Relaxed structures: Nb3Mn8Al

Biaxial strain was applied to Nb3Mn8Al in the (0001) plane. Positive strain is tensile. The atoms and the rest of the lattice relaxed, so that the only stress is the imposed one.

Nb3Mn8Al (P3m1), -1% biaxial strain in the (0001) plane, spin-polarized, relaxed in PBE (VASP):
{"group": "P3m1", "cell": {"a": 4.717, "c": 7.931}, "sites": [["Al", "1a", 0, 0, 0.5614], ["Mn", "1b", "1/3", "2/3", 0.0086], ["Mn", "1b", "1/3", "2/3", 0.5008], ["Mn", "3d", 0.1602, 0.3204, 0.2513], ["Mn", "3d", 0.5041, 0.0083, 0.7482], ["Nb", "1a", 0, 0, 0.922], ["Nb", "1c", "2/3", "1/3", 0.066], ["Nb", "1c", "2/3", "1/3", 0.4426]]}

Nb3Mn8Al (P3m1), -2% biaxial strain in the (0001) plane, spin-polarized, relaxed in PBE (VASP):
{"group": "P3m1", "cell": {"a": 4.669, "c": 8.015}, "sites": [["Al", "1a", 0, 0, 0.5622], ["Mn", "1b", "1/3", "2/3", 0.0075], ["Mn", "1b", "1/3", "2/3", 0.5012], ["Mn", "3d", 0.1605, 0.321, 0.2514], ["Mn", "3d", 0.504, 0.008, 0.7479], ["Nb", "1a", 0, 0, 0.9213], ["Nb", "1c", "2/3", "1/3", 0.0673], ["Nb", "1c", "2/3", "1/3", 0.4428]]}

Nb3Mn8Al (P3m1), -3% biaxial strain in the (0001) plane, relaxed in PBE (VASP):
{"group": "P3m1", "cell": {"a": 4.622, "c": 8.11}, "sites": [["Al", "1a", 0, 0, 0.5631], ["Mn", "1b", "1/3", "2/3", 0.0061], ["Mn", "1b", "1/3", "2/3", 0.5015], ["Mn", "3d", 0.1608, 0.3216, 0.2516], ["Mn", "3d", 0.5039, 0.0078, 0.7473], ["Nb", "1a", 0, 0, 0.9207], ["Nb", "1c", "2/3", "1/3", 0.0688], ["Nb", "1c", "2/3", "1/3", 0.4429]]}

Nb3Mn8Al (P3m1), -3% biaxial strain in the (0001) plane, other dimensions held, relaxed in PBE (VASP):
{"group": "P3m1", "cell": {"a": 4.622, "c": 7.855}, "sites": [["Al", "1a", 0, 0, 0.5621], ["Mn", "1b", "1/3", "2/3", 0.007], ["Mn", "1b", "1/3", "2/3", 0.5013], ["Mn", "3d", 0.1606, 0.3211, 0.2518], ["Mn", "3d", 0.504, 0.008, 0.7476], ["Nb", "1a", 0, 0, 0.9228], ["Nb", "1c", "2/3", "1/3", 0.0659], ["Nb", "1c", "2/3", "1/3", 0.4425]]}
